Crystal record: ZrW2S4Se2 (P-3m1)

This crystal was derived from MoSn2S4Se2 (P-3m1; itself made from SnS2 by substitution) by replacing Sn by W, then replacing Mo by Zr.

How was it computed?
We optimised the atoms and lattice with plane-wave r2SCAN+rVV10 in VASP, keeping the symmetry. We then ran the hybrid HSE06 (VASP) on the result. For comparison we relaxed it with rev-vdW-DF2 (VASP).

Computing times, on virtual CPUs of a shared Intel Xeon server
Method | k-points | One run
r2SCAN+rVV10 (VASP) | 11×11×2 | 4.4 min on 2 CPUs
rev-vdW-DF2 (VASP) | 11×11×2 | 2.4 min on 2 CPUs
rMS-RPBEl (VASP) | 11×11×2 | 2.8 min on 2 CPUs
HSE06 (VASP) | 10×10×2 | 11 min on 16 CPUs
One run is the wall time to compute the 9-atom cell from scratch, at fixed geometry with those k-points, plus any analysis of its bands, orbitals and charges, which differs between methods. HSE06 (VASP) takes its exact exchange from every second k-point along each axis.

A machine-learned potential finds that this structure, once disturbed, distorts and gains at least 99 meV per atom. The formation energy's elemental references include the S8 molecule. HSE06 tends to make a metal's bands too wide and its moments too large, so a GGA is often nearer to measurement. The density of states is a broadened average over interpolated bands, and can be 20% or more from the value at the Fermi level itself.

Where are the atoms?
Trigonal, P-3m1 (No. 164), with a = 3.436 Å, c = 17.978 Å
S 2d (1/3, 2/3, 0.2556), 2d (2/3, 1/3, 0.4135)
Se 2d (2/3, 1/3, 0.0863)
Zr 1b (0, 0, 1/2)
W 2c (0, 0, 0.1773)

What does the calculation predict?
Formation energy (eV/atom): r2SCAN+rVV10 gives −0.883, rev-vdW-DF2 gives −0.833
Volume per atom (Å³): r2SCAN+rVV10 gives 20.42, rev-vdW-DF2 gives 19.98
Density of states at E_F (states/eV per atom): r2SCAN+rVV10 gives 0.28, HSE06 gives 0.18, rev-vdW-DF2 gives 0.30

It has no band gap in r2SCAN+rVV10. It has none in HSE06 either.